Relaxed structures: Zr2Ti2Si3Ge

Biaxial strain was applied to Zr2Ti2Si3Ge in the (100) plane. Positive strain is tensile. Indices refer to the conventional cell of the ordered crystal (Pm). The atoms and the rest of the lattice relaxed, so that the only stress is the imposed one.

Zr2Ti2Si3Ge (Pm), relaxed in PBE (VASP):
{"group": "Pm", "cell": {"a": 5.22, "b": 3.708, "c": 7.395, "beta": 110.61}, "sites": [["Ge", "1a", 0.1788, 0, 0.7076], ["Si", "1a", 0.6727, 0, 0.2093], ["Si", "1b", 0.4312, 0.5, 0.2893], ["Si", "1b", 0.9215, 0.5, 0.7936], ["Ti", "1b", 0.0108, 0.5, 0.4208], ["Ti", "1b", 0.5224, 0.5, 0.9353], ["Zr", "1a", 0.0826, 0, 0.0745], ["Zr", "1a", 0.586, 0, 0.5696]]}

Zr2Ti2Si3Ge (Pm), -1.2% biaxial strain in the (100) plane, relaxed in PBE (VASP):
{"group": "Pm", "cell": {"a": 5.25, "b": 3.664, "c": 7.306, "beta": 110.01}, "sites": [["Ge", "1a", 0.178, 0, 0.7066], ["Si", "1a", 0.672, 0, 0.2082], ["Si", "1b", 0.431, 0.5, 0.2899], ["Si", "1b", 0.9221, 0.5, 0.794], ["Ti", "1b", 0.0092, 0.5, 0.4195], ["Ti", "1b", 0.5217, 0.5, 0.9334], ["Zr", "1a", 0.0841, 0, 0.0764], ["Zr", "1a", 0.5878, 0, 0.572]]}

Zr2Ti2Si3Ge (Pm), +1.2% biaxial strain in the (100) plane, relaxed in PBE (VASP):
{"group": "Pm", "cell": {"a": 5.192, "b": 3.753, "c": 7.409, "beta": 109.63}, "sites": [["Ge", "1a", 0.5288, 0, 0.7085], ["Si", "1a", 0.5367, 0, 0.2103], ["Si", "1b", 0.8576, 0.5, 0.2888], ["Si", "1b", 0.8726, 0.5, 0.7933], ["Ti", "1b", 0.4098, 0.5, 0.4221], ["Ti", "1b", 0.4142, 0.5, 0.9372], ["Zr", "1a", 0.9829, 0, 0.5672], ["Zr", "1a", 0.9913, 0, 0.0726]]}

Zr2Ti2Si3Ge (Pm), +2.4% biaxial strain in the (100) plane, relaxed in PBE (VASP):
{"group": "Pm", "cell": {"a": 5.166, "b": 3.797, "c": 7.424, "beta": 108.6}, "sites": [["Ge", "1a", 0.5285, 0, 0.7095], ["Si", "1a", 0.5368, 0, 0.2113], ["Si", "1b", 0.8573, 0.5, 0.2883], ["Si", "1b", 0.8732, 0.5, 0.793], ["Ti", "1b", 0.4098, 0.5, 0.4233], ["Ti", "1b", 0.4157, 0.5, 0.9391], ["Zr", "1a", 0.9821, 0, 0.5649], ["Zr", "1a", 0.9907, 0, 0.0707]]}

Zr2Ti2Si3Ge (Pm), +2.4% biaxial strain in the (100) plane, other dimensions held, relaxed in PBE (VASP):
{"group": "Pm", "cell": {"a": 5.235, "b": 3.797, "c": 7.5, "beta": 109.58}, "sites": [["Ge", "1a", 0.528, 0, 0.7083], ["Si", "1a", 0.5364, 0, 0.2102], ["Si", "1b", 0.858, 0.5, 0.289], ["Si", "1b", 0.874, 0.5, 0.7938], ["Ti", "1b", 0.4106, 0.5, 0.4216], ["Ti", "1b", 0.4154, 0.5, 0.9381], ["Zr", "1a", 0.9813, 0, 0.5667], ["Zr", "1a", 0.9903, 0, 0.0723]]}
